Cubic CaFe3Ru4O12 from first principles

The starting structure is that of CaCu3Ir4O12 (Im-3), with Cu replaced by Fe, and Ir replaced by Ru.

VASP relaxed the atoms and the lattice in PBE+U, with PBE PAW potentials (O, Ca_pv, Fe_pv, Ru_pv), a 520 eV cutoff, Gaussian smearing of 0.05 eV, U = 5.3 eV on Fe d and 4×4×4 k-points along the computed cell's own vectors. r2SCAN was run once at that geometry, with no U, from the same starting spins. The spins are collinear and spin–orbit coupling is left out, so no moment has an orbital part. An atom's moment is the part within a sphere round it, so the atoms' moments needn't add up to the cell's. In a test, such moments on V to Ni lay typically 0.2 to 0.4 μB from measured ordered moments. In a test, a search of spin orders like the one below ended with antiparallel spins for three in four known antiferromagnets, and with parallel ones for seven in eight ferromagnets.

Computing times, on virtual CPUs of a shared Intel Xeon server
Method | k-points | Work | Runs | Total CPU time
PBE+U (VASP) | 4×4×4 | 1 cell of 20 atoms, relaxed | 7 | 21 h
r2SCAN (VASP) | 4×4×4 | 1 cell of 20 atoms, fixed geometry | 1 | 42 min
A total includes any relaxation, mostly from another method's geometry, and further runs for band edges, spin states, other properties or references, whose cells and meshes can differ.

In a metal, r2SCAN tends to overstate moments. The PBE+U formation energy is against the pure elements, each relaxed by the same method but with no U on Fe. It includes the fitted corrections of Wang et al. (2021) that the Materials Project uses: −0.687 eV for each O and −2.256 eV for each Fe. In a test on known compounds, such values lay typically 0.05 eV per atom from measured enthalpies, and over 0.18 in one case of ten. It doesn't show whether the crystal is stable against other compounds.

The crystal is cubic, Im-3 (No. 204), with a = 7.581 Å. These and the sites are of the conventional cell, and the computed one has 20 atoms.

Element | Site | Position | Spin moment in PBE+U (μB) | Spin moment in r2SCAN (μB)
O | 24g | 0, 0.1792, 0.3021 | −0.13 | 0.21
Ca | 2a | 0, 0, 0 | 0.01 | 0.00
Fe | 6b | 0, 0, 1/2 | 3.62 | 3.84
Ru | 8c | 1/4, 1/4, 1/4 | −1.30 | 1.31

Net spin moment of the 20-atom cell: PBE+U gives 4.00 μB, r2SCAN gives 20.00 μB
Formation energy: PBE+U gives −1.619 eV/atom
Volume: PBE+U gives 10.89 Å³ per atom

In PBE+U the state given has antiparallel spins that don't cancel, and no gap or one of under 0.1 eV. Its spins started with sizes of 5 μB on Fe and 2 μB on Ru. The crystal was first relaxed from a start with parallel spins, and two other patterns of signs were then tried at that geometry. The first state is the one given. The nearest other had antiparallel spins that don't cancel, with a net moment of 7.44 μB for this cell, and lay 60 meV per atom of Fe or Ru above it. An order that wasn't tried may lie lower. The relaxation kept the symmetry of the atoms and their starting spins. Any distortions of under 0.02 Å were then averaged out. r2SCAN reached another spin state than PBE+U did.